Relaxed structures: LaYTa2O8

A uniaxial stress strained LaYTa2O8 along [001]. Positive strain is tensile. Indices refer to the conventional cell of the ordered crystal (P2). The atoms and the rest of the lattice relaxed, so that the only stress is the imposed one.

LaYTa2O8 (P2), -0.8% uniaxial strain along [001], relaxed in PBEsol (VASP):
{"group": "P2", "cell": {"a": 5.208, "b": 5.572, "c": 5.336, "beta": 96.75}, "sites": [["La", "1b", 0, 0.7669, 0.5], ["O", "2e", 0.2529, 0.0963, 0.3479], ["O", "2e", 0.2533, 0.9141, 0.8672], ["O", "2e", 0.2705, 0.4325, 0.7495], ["O", "2e", 0.2776, 0.5579, 0.2438], ["Ta", "1c", 0.5, 0.6869, 0], ["Ta", "1d", 0.5, 0.3117, 0.5], ["Y", "1a", 0, 0.233, 0]]}

LaYTa2O8 (P2), +0.8% uniaxial strain along [001], relaxed in PBEsol (VASP):
{"group": "P2", "cell": {"a": 5.188, "b": 5.537, "c": 5.422, "beta": 97.15}, "sites": [["La", "1b", 0, 0.7674, 0.5], ["O", "2e", 0.2524, 0.9146, 0.868], ["O", "2e", 0.2532, 0.0954, 0.3483], ["O", "2e", 0.2702, 0.4326, 0.7468], ["O", "2e", 0.2757, 0.5579, 0.2404], ["Ta", "1c", 0.5, 0.6857, 0], ["Ta", "1d", 0.5, 0.313, 0.5], ["Y", "1a", 0, 0.2328, 0]]}

LaYTa2O8 (P2), +1.6% uniaxial strain along [001], relaxed in PBEsol (VASP):
{"group": "P2", "cell": {"a": 5.178, "b": 5.521, "c": 5.465, "beta": 97.35}, "sites": [["La", "1b", 0, 0.7677, 0.5], ["O", "2e", 0.252, 0.9149, 0.8684], ["O", "2e", 0.2533, 0.095, 0.3486], ["O", "2e", 0.2701, 0.4327, 0.7454], ["O", "2e", 0.2748, 0.5579, 0.2388], ["Ta", "1c", 0.5, 0.6851, 0], ["Ta", "1d", 0.5, 0.3137, 0.5], ["Y", "1a", 0, 0.2326, 0]]}

LaYTa2O8 (P2), +1.6% uniaxial strain along [001], other dimensions held, relaxed in PBEsol (VASP):
{"group": "P2", "cell": {"a": 5.199, "b": 5.555, "c": 5.465, "beta": 97.06}, "sites": [["La", "1b", 0, 0.7678, 0.5], ["O", "2e", 0.2519, 0.9124, 0.8689], ["O", "2e", 0.253, 0.0975, 0.3493], ["O", "2e", 0.2706, 0.4318, 0.7472], ["O", "2e", 0.2769, 0.5592, 0.2413], ["Ta", "1c", 0.5, 0.6848, 0], ["Ta", "1d", 0.5, 0.3141, 0.5], ["Y", "1a", 0, 0.2315, 0]]}
